Crystal record: FeTaF6 (P42/mcm)

The starting structure is that of AgTaF6 (P42/mcm), with Ag replaced by Fe.

Method
VASP relaxed the atoms and the lattice in PBE+U, with PBE PAW potentials (F, Fe_pv, Ta_pv), a 520 eV cutoff, Gaussian smearing of 0.05 eV, U = 5.3 eV on Fe d and 5×5×3 k-points along the computed cell's own vectors. r2SCAN was run once at that geometry, with no U, from the same starting spins. The spins are collinear and spin–orbit coupling is left out, so no moment has an orbital part. An atom's moment is the part within a sphere round it, so the atoms' moments needn't add up to the cell's. In a test, such moments on V to Ni lay typically 0.2 to 0.4 μB from measured ordered moments. In a test, a search of spin orders like the one below ended with antiparallel spins for three in four known antiferromagnets, and with parallel ones for seven in eight ferromagnets.

Computing times, on virtual CPUs of a shared Intel Xeon server
Method | k-points | Work | Runs | Total CPU time
PBE+U (VASP) | 5×5×3 | 1 cell of 16 atoms, relaxed | 10 | 2.5 h
r2SCAN (VASP) | 5×5×3 | 1 cell of 16 atoms, fixed geometry | 1 | 30 min
A total includes any relaxation, mostly from another method's geometry, and further runs for band edges, spin states, other properties or references, whose cells and meshes can differ.

A machine-learned potential finds that the relaxed structure, once disturbed, distorts and gains about 6 meV per atom or more. The PBE+U formation energy is against the pure elements, each relaxed by the same method but with no U on Fe. It includes the fitted corrections of Wang et al. (2021) that the Materials Project uses: −0.462 eV for each F and −2.256 eV for each Fe. In a test on known compounds, such values lay typically 0.05 eV per atom from measured enthalpies, and over 0.18 in one case of ten. It doesn't show whether the crystal is stable against other compounds.

Results
Property | Method and value
Net spin moment of the 16-atom cell | PBE+U gives 6.00 μB, r2SCAN gives 6.00 μB
Formation energy | PBE+U gives −2.977 eV/atom
Volume | PBE+U gives 12.74 Å³ per atom

In PBE+U the state given has antiparallel spins that don't cancel, and a gap at the computed k-points. Its spins started with sizes of 5 μB on Fe. The crystal was first relaxed from a start with parallel spins, and one other pattern of signs was then tried at that geometry. The first state is the one given. The other had antiparallel spins that cancel, and lay 754 meV per atom of Fe above it. An order that wasn't tried may lie lower. The relaxation kept the symmetry of the atoms and their starting spins. Any distortions of under 0.02 Å were then averaged out.

Structure
The crystal is tetragonal, P42/mcm (No. 132), with a = 4.902 Å, c = 8.483 Å. These and the sites are of the conventional cell, and the computed one has 16 atoms.

Element | Site | Position | Spin moment in PBE+U (μB) | Spin moment in r2SCAN (μB)
F | 8o | 0.2253, 0.2253, 0.3462 | 0.00 | 0.01
F | 4i | 0.2800, 0.2800, 0 | 0.01 | 0.02
Fe | 2d | 1/2, 1/2, 1/4 | 3.75 | 3.62
Ta | 2a | 0, 0, 0 | −0.71 | −0.67